Relaxed structures: SbB2As3

In SbB2As3, every Sb atom was replaced by Sc or In. Each began in the structure of SbB2As3, and the atoms and the lattice relaxed within its symmetry.

SbB2As3 (P-3m1), unstable to distortion according to a learned potential, relaxed in LDA (CP2K):
{"group": "P-3m1", "cell": {"a": 3.328, "c": 21.554}, "sites": [["As", "2d", "1/3", "2/3", 0.1873], ["As", "2d", "1/3", "2/3", 0.534], ["As", "2d", "1/3", "2/3", 0.9266], ["B", "2c", 0, 0, 0.04], ["B", "2c", 0, 0, 0.2183], ["Sb", "2c", 0, 0, 0.3232]]}

ScB2As3 (P-3m1), unstable to distortion according to a learned potential, relaxed in LDA (CP2K):
{"group": "P-3m1", "cell": {"a": 3.328, "c": 19.13}, "sites": [["As", "2d", "1/3", "2/3", 0.2389], ["As", "2d", "1/3", "2/3", 0.5525], ["As", "2d", "1/3", "2/3", 0.9178], ["B", "2c", 0, 0, 0.0456], ["B", "2c", 0, 0, 0.2108], ["Sc", "2c", 0, 0, 0.3457]]}

InB2As3 (P-3m1), unstable to distortion according to a learned potential, relaxed in LDA (CP2K):
{"group": "P-3m1", "cell": {"a": 3.343, "c": 20.753}, "sites": [["As", "2d", "1/3", "2/3", 0.201], ["As", "2d", "1/3", "2/3", 0.5366], ["As", "2d", "1/3", "2/3", 0.9247], ["B", "2c", 0, 0, 0.0423], ["B", "2c", 0, 0, 0.2266], ["In", "2c", 0, 0, 0.3427]]}
